Computed properties of Bi2TiFeO6 (Amm2)

This crystal was derived from Bi2RuFeO6 (Cm; itself made from BiFeO3 by substitution) by replacing Ru by Ti.

Method
PBE: plane-wave DFT (VASP), gave the structure
HSE06: hybrid DFT (VASP), at the PBE geometry
MACE-MPA-0: machine-learned potential, relaxed for itself

Computing times, on virtual CPUs of a shared server
Method | k-points | One run
PBE (VASP) | 7×7×4 | 3.1 min on 8 CPUs
revTPSS (VASP) | 7×7×4 | 8.9 min on 6 CPUs
HSE06 (VASP) | 4×4×2 | 17 min on 16 CPUs
MACE-MPA-0 | n/a | under 1 s on 1 CPU
One run is the wall time to compute the 10-atom cell from scratch, at fixed geometry with those k-points, plus any analysis of its bands, orbitals and charges, which differs between methods.

The cell's proportions changed by 40% as it relaxed. A machine-learned potential finds that this structure, once disturbed, distorts and gains at least 18 meV per atom. The HSE06 k-mesh misses a band edge, which was reached by a step of 0.08 eV along the PBE bands. Spin-orbit coupling is left out of the properties listed below, though the crystal holds Bi. The spins were started parallel, and another order may lie lower.

Structure
The crystal is orthorhombic (Amm2). Its primitive cell in POSCAR format:
Bi2TiFeO6
1.0
3.4579 -3.1603 0.0758
3.4579 3.1603 0.0758
-0.1569 0 7.1587
O Fe Ti Bi
6 1 1 2
Direct
0.0849 0.6153 0.4727
0.6153 0.0849 0.4727
0.1142 0.1142 0.2304
0.1674 0.6038 0.9727
0.6038 0.1674 0.9727
0.1142 0.1142 0.715
0.9912 0.9912 0.9727
0.9992 0.9992 0.4727
0.4278 0.4278 0.2134
0.4278 0.4278 0.732

Stability
At 0 K, MACE-MPA-0 finds it unstable against strain.

Properties
Property | Method and value
Band gap (eV) | PBE gives 0.17, HSE06 gives 1.87
Formation energy (eV/atom) | PBE gives −1.680
Spin moment per atom (μB) | PBE gives 0.40, HSE06 gives 0.40
Volume per atom (Å³) | PBE gives 15.65, MACE-MPA-0 gives 15.99

The PBE gap is so narrow that the bands may be crossed or inverted. In Quantum ESPRESSO, PBE gives a band gap of 0.09 eV.